Tetragonal Ga4As2BiP from first principles

Ga4As2BiP was built from Ga2AsBi (I-42d) by replacing 50% of the Bi by P in an ordered pattern.

We optimised the atoms and lattice with plane-wave r2SCAN in our DFT code, keeping the symmetry. For comparison we relaxed it with the hybrid HSE06 (our DFT code) and PBEsol (our DFT code).

Computing times, on virtual CPUs of a shared AMD EPYC server
Method | k-points | One run
r2SCAN (our DFT code) | 6×6×6 | 84 s on 1 CPU
r2SCAN (VASP) | 6×6×6 | not given
PBEsol (our DFT code) | 6×6×6 | 51 s on 1 CPU
mBJ (VASP) | 6×6×6 | not given
MN12-SX (VASP) | 3×3×3 | not given
HSE06 (our DFT code) | 3×3×3 | 60 s on 1 CPU
One run is the wall time to compute the 8-atom cell from scratch, at fixed geometry with those k-points, plus any analysis of its bands, orbitals and charges, which differs between methods. Semilocal runs correct the energies, forces and stresses of HSE06 (our DFT code) for a coarse k-mesh, and a single run's time leaves them out.

Spin-orbit coupling is left out of the properties listed below, though the crystal holds Bi. The formation energy's elemental references include orthorhombic P. The HSE06 k-mesh is coarse, which can put its gap about 0.1 eV off.

The crystal is tetragonal (I-4). Its primitive cell in fractional coordinates:
a, b, c = 7.071, 7.071, 7.071 Å; α, β, γ = 131.78°, 131.78°, 70.57°
Ga 0.6074 0.5939 0.4675
Ga 0.4061 0.8735 0.0135
Ga 0.1265 0.1399 0.5325
Ga 0.8601 0.3926 0.9865
As 0.25 0.75 0.5
As 0.5 0.5 0
P 0.75 0.25 0.5
Bi 0 0 0

Property | Method and value
Band gap (eV) | r2SCAN gives 0.36, HSE06 gives 0.68, PBEsol gives 0.00
Formation energy (eV/atom) | r2SCAN gives −0.311, HSE06 gives −0.320, PBEsol gives −0.198
Volume per atom (Å³) | r2SCAN gives 24.08, HSE06 gives 24.21, PBEsol gives 23.93
Bulk modulus (GPa) | PBEsol gives 63
Harmonic-mean electron mass (m_e) | r2SCAN gives 0.026, HSE06 gives 0.040
Harmonic-mean hole mass (m_e) | r2SCAN gives 0.06, HSE06 gives 0.09

In r2SCAN the gap is direct; the valence edge is mainly As p and Bi p; the conduction edge is mainly Ga s and As s.

At 0 K, r2SCAN finds no imaginary vibration at the zone centre. Its r2SCAN energy of mixing from Ga2AsBi and Ga2AsP in the I-42d structure is +38 meV/atom.